Crystal record: Ag3NbS4 (P-43m)

This crystal was derived from Li3NbS4 (P-43m) by replacing Li by Ag.

Structure relaxed by PBEsol in the program VASP. Also run on that structure: the hybrid HSE06@PBE (GPAW). Relaxed separately: the machine-learned potential PET-MAD-S 1.6+D3(BJ) and SCAN (GPAW).

Computing times, on virtual CPUs of a shared server
Method | k-points | One run
PBEsol (VASP) | 4×4×4 | not given
SCAN (GPAW) | 4×4×4 | 1.8 min on 6 CPUs
HSE06@PBE (GPAW) | 2×2×2 | 52 s on 2 CPUs
PET-MAD-S 1.6+D3(BJ) | n/a | under 1 s on 1 CPU
One run is the wall time to compute the 8-atom cell from scratch, at fixed geometry with those k-points, plus any analysis of its bands, orbitals and charges, which differs between methods.

The formation energy's elemental references include the S8 molecule.

Property | Method and value
Band gap (eV) | PBEsol gives 1.67, HSE06@PBE gives 2.85, SCAN gives 1.86
Formation energy (eV/atom) | PBEsol gives −0.480, PET-MAD-S 1.6+D3(BJ) gives −0.560
Volume per atom (Å³) | PBEsol gives 26.07, PET-MAD-S 1.6+D3(BJ) gives 27.18, SCAN gives 27.25
Mean static permittivity | PBEsol gives 5.6
Bulk modulus (GPa) | PBEsol gives 30, PET-MAD-S 1.6+D3(BJ) gives 23
Harmonic-mean hole mass (m_e) | PBEsol gives 0.71
Mean electronic permittivity | PBEsol gives 5.30
Shear modulus (GPa) | PBEsol gives 15, PET-MAD-S 1.6+D3(BJ) gives 13

In PBEsol the gap is indirect; the valence edge is mainly S p and Ag d; the conduction edge is mainly Nb d.

At 0 K, PBEsol finds no imaginary vibration at the zone centre.

data_Ag3NbS4
_symmetry_space_group_name_H-M 'P-43m'
_symmetry_Int_Tables_number 215
_cell_length_a 5.93
_cell_length_b 5.93
_cell_length_c 5.93
_cell_angle_alpha 90
_cell_angle_beta 90
_cell_angle_gamma 90
loop_
_atom_site_label
_atom_site_fract_x
_atom_site_fract_y
_atom_site_fract_z
Ag1 0 0 0.5
S1 0.2273 0.2273 0.2273
Nb1 0 0 0